Monoclinic Cs4AsP5 from first principles

Cs4AsP5 was modelled from Cs2As3 (Fmmm) by replacing 83.3% of the As by P in an ordered pattern.

How was it computed?
We optimised the atoms and lattice with plane-wave HSE06 in VASP, keeping the symmetry. We then ran G0W0@r2SCAN (VASP) on the result. For comparison we relaxed it with r2SCAN (VASP).

Computing times, on virtual CPUs of a shared Intel Xeon server
Method | k-points | One run
HSE06 (VASP) | 3×3×3 | not given
r2SCAN (VASP) | 4×4×4 | not given
rSCAN (GPAW) | 4×4×4 | 8.8 min on 2 CPUs
PBE0 (VASP) | 2×2×2 | not given
G0W0@r2SCAN (VASP) | 2×2×2 | not given
evGW0@r2SCAN (VASP) | 2×2×2 | not given
One run is the wall time to compute the 10-atom cell from scratch, at fixed geometry with those k-points, plus any analysis of its bands, orbitals and charges, which differs between methods. Semilocal runs correct the energies, forces and stresses of HSE06 (VASP) for a coarse k-mesh, and a single run's time leaves them out.

The G0W0@r2SCAN gap is rough, as its basis and k-mesh aren't fully converged. The formation energy's elemental references include orthorhombic P. The HSE06 k-mesh is coarse, which can put its gap about 0.05 eV off.

Where are the atoms?
The crystal is monoclinic (Cm). Its primitive cell in POSCAR format:
Cs4AsP5
1.0
-0.0348 5.0881 7.7001
4.7424 0 7.6789
4.7773 5.0881 -0.0212
P As Cs
5 1 4
Direct
0.3504 0.3628 0.6496
0.6389 0.6431 0.3611
0.2358 0.6275 0.7642
0.7694 0.3786 0.2306
0.3764 0.7641 0.6236
0.6289 0.224 0.3711
0.2439 0.2541 0.2482
0.7518 0.7462 0.7561
0.2222 0.7798 0.2177
0.7823 0.2197 0.7778

What does the calculation predict?
Band gap (eV): HSE06 gives 1.40, G0W0@r2SCAN gives 2.02, r2SCAN gives 0.99
Formation energy (eV/atom): HSE06 gives −0.502, r2SCAN gives −0.598
Volume per atom (Å³): HSE06 gives 37.43, r2SCAN gives 37.11
Harmonic-mean electron mass (m_e): r2SCAN gives 0.601

In HSE06 the gap is direct. The self-consistent evGW0@r2SCAN in the program VASP gives a band gap of 2.07 eV. Local-orbital PBEsol+D3(BJ) in the program SIESTA disagrees on the volume per atom, giving 33.01 Å³.

What is known of its stability?
At 0 K, PBEsol in the program GPAW finds it unstable, with imaginary vibration at the zone centre (down to 43i cm⁻¹).